Relaxed structures: GeSi2

In GeSi2, one Ge atom in 12 (site 3 of 4) was replaced by Ga or As. All runs used one cell of 36 atoms, in which the atoms and the lattice relaxed.

Ga substituting for Ge (site 3 of 4) in GeSi2 (Cm), 1 in 12, relaxed in PBE (GPAW):
36
Lattice="5.4758 -5.8245 -0.0066 5.4758 5.8245 -0.0066 -0.0156 0 13.1312" pbc="T T T"
Si 8.314 0 0.738
Si 2.839 -1.911 0.753
Si 2.839 1.911 0.753
Si 5.178 -1.94 1.188
Si 10.634 0 1.207
Si 5.178 1.94 1.188
Si 6.273 -3.881 2.03
Si 6.281 0 2.025
Si 6.273 3.881 2.03
Si 6.257 -3.888 4.388
Si 6.261 0 4.391
Si 6.257 3.888 4.388
Ge 5.178 -1.948 5.326
Ge 10.654 0 5.342
Ge 5.178 1.948 5.326
Ge 2.769 -1.945 5.781
Ge 8.246 0 5.792
Ge 2.769 1.945 5.781
Si 8.084 -1.946 7.286
Si 2.624 0 7.27
Si 8.084 1.946 7.286
Si 5.78 -1.926 7.7
Si 0.324 0 7.73
Si 5.78 1.926 7.7
Ge 4.67 -3.876 8.629
Ge 4.65 0 8.623
Ge 4.67 3.876 8.629
Ge 4.676 -3.873 11.127
Ga 4.642 0 11.069
Ge 4.676 3.873 11.127
Si 5.82 -1.92 12.023
Si 5.82 1.92 12.023
Si 0.313 0 12.058
Si 2.627 0 12.441
Si 8.117 -1.966 12.487
Si 8.117 1.966 12.487

As substituting for Ge (site 3 of 4) in GeSi2 (Cm), 1 in 12, relaxed in PBE (GPAW):
36
Lattice="5.451 -5.9388 -0.008 5.451 5.9388 -0.008 -0.0191 0 12.9478" pbc="T T T"
Si 2.809 -2.003 0.72
Si 8.266 0 0.721
Si 2.809 2.003 0.72
Si 5.135 -1.98 1.202
Si 10.607 0 1.165
Si 5.135 1.98 1.202
Si 6.219 -3.962 1.984
Si 6.216 0 1.987
Si 6.219 3.962 1.984
Si 6.204 -3.959 4.346
Si 6.201 0 4.349
Si 6.204 3.959 4.346
Ge 5.152 -1.976 5.246
Ge 10.602 0 5.225
Ge 5.152 1.976 5.246
Ge 2.749 -1.983 5.736
Ge 8.201 0 5.723
Ge 2.749 1.983 5.736
Si 8.068 -1.975 7.15
Si 8.068 1.975 7.15
Si 2.599 0 7.157
Si 5.788 -1.992 7.626
Si 0.317 0 7.623
Si 5.788 1.992 7.626
Ge 4.684 0 8.432
Ge 4.672 -3.962 8.474
Ge 4.672 3.962 8.474
Ge 4.659 -3.961 10.949
Ge 4.659 3.961 10.949
As 4.67 0 10.991
Si 0.317 0 11.825
Si 5.765 -2.008 11.86
Si 5.765 2.008 11.86
Si 8.079 -1.956 12.306
Si 8.079 1.956 12.306
Si 2.607 0 12.376
